Relaxed structures: Sc4InN5

A uniaxial stress strained Sc4InN5 along [010]. Positive strain is tensile. Indices refer to the conventional cell of the ordered crystal (C2/m). On the cubic axes of the simpler crystal in which Sc and In aren't told apart, [010] is of the type <110>. The atoms and the rest of the lattice relaxed, so that the only stress is the imposed one.

Sc4InN5 (C2/m), -0.5% uniaxial strain along [010], relaxed in PBEsol:
{"group": "C2/m", "cell": {"a": 10.544, "b": 3.177, "c": 7.797, "beta": 119.28}, "sites": [["In", "2b", 0, 0.5, 0], ["N", "2d", 0, 0.5, 0.5], ["N", "4i", 0.1048, 0, 0.8944], ["N", "4i", 0.2049, 0.5, 0.3085], ["Sc", "4i", 0.1004, 0, 0.4013], ["Sc", "4i", 0.1992, 0.5, 0.7986]]}

Sc4InN5 (C2/m), -1% uniaxial strain along [010], relaxed in PBEsol:
{"group": "C2/m", "cell": {"a": 10.553, "b": 3.162, "c": 7.805, "beta": 119.24}, "sites": [["In", "2b", 0, 0.5, 0], ["N", "2d", 0, 0.5, 0.5], ["N", "4i", 0.1047, 0, 0.8945], ["N", "4i", 0.205, 0.5, 0.3085], ["Sc", "4i", 0.1004, 0, 0.4013], ["Sc", "4i", 0.1993, 0.5, 0.7985]]}

Sc4InN5 (C2/m), -1.5% uniaxial strain along [010], relaxed in PBEsol:
{"group": "C2/m", "cell": {"a": 10.562, "b": 3.146, "c": 7.812, "beta": 119.21}, "sites": [["In", "2b", 0, 0.5, 0], ["N", "2d", 0, 0.5, 0.5], ["N", "4i", 0.1046, 0, 0.8945], ["N", "4i", 0.2051, 0.5, 0.3086], ["Sc", "4i", 0.1004, 0, 0.4013], ["Sc", "4i", 0.1994, 0.5, 0.7985]]}

Sc4InN5 (C2/m), -1.5% uniaxial strain along [010], other dimensions held, relaxed in PBEsol:
{"group": "C2/m", "cell": {"a": 10.536, "b": 3.146, "c": 7.79, "beta": 119.31}, "sites": [["In", "2b", 0, 0.5, 0], ["N", "2d", 0, 0.5, 0.5], ["N", "4i", 0.1047, 0, 0.8945], ["N", "4i", 0.2049, 0.5, 0.3085], ["Sc", "4i", 0.1003, 0, 0.4012], ["Sc", "4i", 0.1995, 0.5, 0.7985]]}
